Relaxed structures: SiGe

In SiGe, every Ge atom was replaced by C or Sn. Each began in the structure of SiGe, and the atoms and the lattice relaxed within its symmetry.

SiC (Pmma), relaxed in PBEsol (VASP):
{"group": "Pmma", "cell": {"a": 2.56, "b": 3.395, "c": 4.907}, "sites": [["C", "2e", 0.25, 0, 0.0869], ["Si", "2f", 0.25, 0.5, 0.2879]]}
